Crystal record: Sc3InO6 (P-3m1)

The starting structure is that of InGaO3 (P6_3/mmc), with half of the In replaced by Sc and Ga replaced by Sc in one ordered arrangement.

How was it computed?
HSE06: hybrid DFT (our DFT code), gave the structure
G0W0@HSE06: many-body GW (VASP), at the HSE06 geometry
r2SCAN: meta-GGA DFT (our DFT code), relaxed for itself

Computing times, on virtual CPUs of a shared AMD EPYC server
Method | k-points | One run
HSE06 (our DFT code) | 8×8×2 | 39 s on 2 CPUs
HSE06 (VASP) | 6×6×2 | not given
r2SCAN (our DFT code) | 8×8×2 | 17 s on 1 CPU
SCAN (VASP) | 8×8×2 | not given
mTASK (VASP) | 8×8×2 | not given
revM11 (VASP) | 5×5×1 | not given
G0W0@HSE06 (VASP) | 5×5×1 | not given
evGW@r2SCAN (VASP) | 4×4×1 | not given
G0W0+BSE (VASP) | 9×9×2 | not given
One run is the wall time to compute the 10-atom cell from scratch, at fixed geometry with those k-points, plus any analysis of its bands, orbitals and charges, which differs between methods. Semilocal runs correct the energies, forces and stresses of HSE06 (VASP) for a coarse k-mesh, and a single run's time leaves them out. The time of a method with +BSE in its name includes its semilocal bands and screening, but not the run whose gap it borrows.

The G0W0@HSE06 gap is rough, as its basis and k-mesh aren't fully converged.

Where are the atoms?
The crystal is trigonal (P-3m1). Its primitive cell in extended XYZ format, in Å:
10
Lattice="3.4167 0 0 -1.7084 2.959 0 0 0 12.3353" pbc="T T T"
O 0 1.973 5.142
O 1.708 0.986 11.391
O 1.708 0.986 7.193
O 0 1.973 0.944
O 0 0 3.008
O 0 0 9.328
Sc 1.708 0.986 9.311
Sc 0 1.973 3.024
Sc 0 0 0
In 0 0 6.168

In has 6 O at 2.22 Å.

What does the calculation predict?
Property | HSE06 | G0W0@HSE06 | r2SCAN
Band gap (eV) | 4.34 | 4.84 | 3.34
Formation energy (eV/atom) | −3.120 | n/a | −3.257
Volume per atom (Å³) | 12.47 | n/a | 12.52
Harmonic-mean electron mass (m_e) | n/a | n/a | 0.521
Harmonic-mean hole mass (m_e) | n/a | n/a | 0.88

In HSE06 the gap is direct; the valence edge is mainly O p; the conduction edge is mainly In s, O s and O p. evGW@r2SCAN tends to overestimate gaps. The self-consistent evGW@r2SCAN in the program VASP gives a band gap of 5.00 eV. revM11 typically makes a semiconductor's gap 4.3 eV too wide. The hybrid revM11 in the program VASP disagrees on the band gap, giving 9.91 eV. Excitons were added by the Bethe-Salpeter equation (G0W0+BSE, in VASP), on r2SCAN bands moved rigidly to the gap of G0W0@HSE06. The equation's k-mesh and limited bands can put its refractive index 5% off, or 10% near the absorption edge. Too narrow a borrowed gap puts the excitons too low by as much, and an index too high. In G0W0+BSE, the mean refractive index at 589 nm is 2.05.

What is known of its stability?
At 0 K, PBEsol in our DFT code finds no imaginary vibration at the zone centre.